Crystal record: Li2GaMnSe4 (P2/m)

This crystal was built from Li2ScMnSe4 (P2/m) by replacing Sc by Ga.

How was it computed?
The geometry is from r2SCAN (VASP, 520 eV cutoff) under symmetry constraints. Values from PBEsol (GPAW) and the machine-learned potential PET-OMat-S follow a separate relaxation.

Computing times, on virtual CPUs of a shared Intel Xeon server
Method | k-points | One run
r2SCAN (VASP) | 6×10×6 | not given
r2SCAN (GPAW) | 6×10×6 | 10 min on 8 CPUs
PBEsol (GPAW) | 6×10×6 | 4.1 min on 8 CPUs
PET-OMat-S | n/a | under 1 s on 1 CPU
PBEsol+DMFT (w2dynamics) | 10×6×6 | not given
One run is the wall time to compute the 8-atom cell from scratch, at fixed geometry with those k-points, plus any analysis of its bands, orbitals and charges, which differs between methods. DMFT's k-points and times are for primitive cells, which can have fewer atoms, and one run covers its bands and all the iterations of its loop.

r2SCAN tends to overstate a metal's moments. The formation energy's elemental references include antiferromagnetic fcc Mn. Bulk Li2GaMnSe4 was computed with parallel spins. At its relaxed geometry under PBEsol, one antiparallel start ends about 15 meV per magnetic atom higher, and no other order was tried.

Where are the atoms?
data_Li2GaMnSe4
_symmetry_space_group_name_H-M 'P2/m'
_symmetry_Int_Tables_number 10
_cell_length_a 6.445
_cell_length_b 3.726
_cell_length_c 6.713
_cell_angle_alpha 90
_cell_angle_beta 108.64
_cell_angle_gamma 90
loop_
_atom_site_label
_atom_site_fract_x
_atom_site_fract_y
_atom_site_fract_z
Li1 0 0 0
Li2 0.5 0.5 0
Ga1 0.5 0 0.5
Mn1 0 0.5 0.5
Se1 0.246 0 0.7309
Se2 0.2568 0.5 0.2709

What does the calculation predict?
Property | Method and value
Formation energy (eV/atom) | r2SCAN gives −0.955, PBEsol gives −0.743, PET-OMat-S gives −0.747
Spin moment per atom (μB) | r2SCAN gives 0.50, PBEsol gives 0.45
Volume per atom (Å³) | r2SCAN gives 19.09, PBEsol gives 18.49, PET-OMat-S gives 19.34
Bulk modulus (GPa) | PET-OMat-S gives 43

It has no band gap in r2SCAN, and the states at the Fermi level are mainly Se p and Mn d. Dynamical mean-field theory (PBEsol+DMFT in w2dynamics; U = 6 eV and J = 0.76 eV on Mn d; a static U of 3 eV on Se p) describes the paramagnet at 600 K. Such results depend on U and J, and some true Mott insulators stay metals. The paramagnet is a metal whose carriers scatter strongly off the large moments of Mn, so no mass enhancement is given. It has unscreened d moments of up to 4.0 μB.

What is known of its stability?
At 0 K, PET-OMat-S finds no imaginary vibration in a supercell of 64 atoms.